Relaxed structures: In2GaAlAs2P2

One point defect at a time was put into In2GaAlAs2P2: Al vacancy (next to 4 P); P vacancy (next to 1 Al, 2 Ga and 1 In); In vacancy (site 3 of 4). The perfect cell has 32 atoms. Its lattice was held, and the atoms relaxed.

In2GaAlAs2P2 (P1), relaxed in PBEsol:
32
Lattice="-2.0405 6.775 -0.0016 -8.1618 0 0 2.0405 4.3122 13.9059" pbc="T T T"
P -6.121 0.481 1.201
P -2.04 0.481 1.201
In -6.121 2.999 1.628
In -2.04 2.999 1.628
As -8.161 3.777 2.988
As -4.081 3.777 2.988
Ga -8.161 6.184 3.361
Ga -4.08 6.184 3.361
As -6.121 6.675 4.711
As -2.04 6.675 4.711
In -4.081 2.464 5.201
In 0 2.464 5.201
As -6.121 3.206 6.579
As -2.04 3.206 6.579
Al -6.122 5.596 6.981
Al -2.041 5.596 6.981
As -4.082 6.099 8.322
As -0.001 6.099 8.322
In -8.163 8.678 8.798
In -4.082 8.678 8.798
P -6.122 9.371 10.087
P -2.041 9.371 10.087
Ga -4.081 4.909 10.537
Ga 0 4.909 10.537
P -6.121 5.447 11.762
P -2.04 5.447 11.762
In -6.121 7.979 12.178
In -2.04 7.979 12.178
P -4.081 8.714 13.451
P 0 8.714 13.451
Al -4.081 11.045 13.88
Al 0 11.045 13.88

A neutral Al vacancy (next to 4 P) in In2GaAlAs2P2 (P1), 32-atom cell, relaxed in PBEsol:
31
Lattice="-2.0405 6.775 -0.0016 -8.1618 0 0 2.0405 4.3122 13.9059" pbc="T T T"
P -2.047 0.421 1.139
P -6.083 0.415 1.176
In -2.027 2.948 1.445
In -6.119 2.902 1.583
As -8.181 3.741 2.942
As -4.046 3.754 2.935
Ga -8.134 6.163 3.301
Ga -4.086 6.186 3.291
As -6.111 6.646 4.711
As -2.032 6.639 4.675
In -4.067 2.444 5.173
In -0.003 2.429 5.172
As -6.12 3.201 6.56
As -2.033 3.191 6.588
Al -6.119 5.602 7.001
Al -2.042 5.6 6.974
As -4.079 6.106 8.333
As -0.005 6.103 8.326
In -8.161 8.685 8.819
In -4.093 8.683 8.855
P -6.138 9.416 10.129
P -2.035 9.384 10.123
Ga 0.031 4.933 10.59
Ga -4.145 4.977 10.612
P -2.039 5.465 11.775
P -6.159 5.448 11.852
In -6.229 7.985 12.246
In -1.952 8.003 12.268
P -4.095 8.681 13.429
P -0.001 9.041 13.537
Al -4.078 11.016 13.886

A neutral P vacancy (next to 1 Al, 2 Ga and 1 In) in In2GaAlAs2P2 (P1), 32-atom cell, relaxed in PBEsol:
31
Lattice="-2.0405 6.775 -0.0016 -8.1618 0 0 2.0405 4.3122 13.9059" pbc="T T T"
Al -6.061 6.367 0.342
P -6.138 0.396 1.145
P -2.003 0.485 1.221
In -6.098 2.957 1.552
In -2.068 3.047 1.553
As -8.151 3.747 2.926
As -4.096 3.761 2.986
Ga -8.157 6.155 3.354
Ga -4.071 6.171 3.39
As -6.129 6.705 4.695
As -2.023 6.7 4.711
In -4.09 2.496 5.234
In 0.004 2.502 5.194
As -6.135 3.257 6.611
As -2.033 3.278 6.574
Al -6.142 5.66 6.981
Al -2.027 5.67 7.009
As -4.099 6.227 8.293
As 0.01 6.2 8.36
In -4.051 8.811 8.834
In -8.171 8.829 8.902
P -6.074 9.555 10.158
P -2.067 9.396 10.257
Ga 0.026 5.024 10.618
Ga -4.116 5.142 10.56
P -6.121 5.541 11.8
In -2.03 7.241 11.802
In -6.15 8.085 12.236
P -3.907 8.565 13.29
P -0.207 8.597 13.286
Al -0.051 10.925 13.783

A neutral In vacancy (site 3 of 4) in In2GaAlAs2P2 (P1), 32-atom cell, relaxed in PBEsol:
31
Lattice="-2.0405 6.775 -0.0016 -8.1618 0 0 2.0405 4.3122 13.9059" pbc="T T T"
Al -6.146 6.732 0.028
P -2.044 0.512 1.222
P -6.155 0.432 1.298
In -1.955 3.028 1.777
In -6.267 2.962 1.863
As -4.103 3.83 3.046
Ga -4.04 6.264 3.425
Ga -8.246 6.165 3.519
As -8.265 3.599 3.659
As -6.126 6.75 4.725
As -2.061 7.018 4.747
In -4.067 2.556 5.325
As -1.598 3.183 6.133
As -6.455 3.138 6.291
Al -1.98 5.584 6.818
Al -6.137 5.503 6.904
As -4.042 6.021 8.205
As 0.005 6.1 8.28
In -8.194 8.723 8.637
In -3.974 8.666 8.554
P -6.065 9.36 9.9
P -2.042 9.341 10.076
Ga -4.06 4.895 10.476
Ga -0.005 4.904 10.503
P -6.105 5.428 11.73
P -2.051 5.419 11.772
In -6.105 7.993 12.086
In -2.072 7.956 12.256
P 0.04 8.693 13.493
P -4.15 8.669 13.577
Al -0.004 11.05 13.896
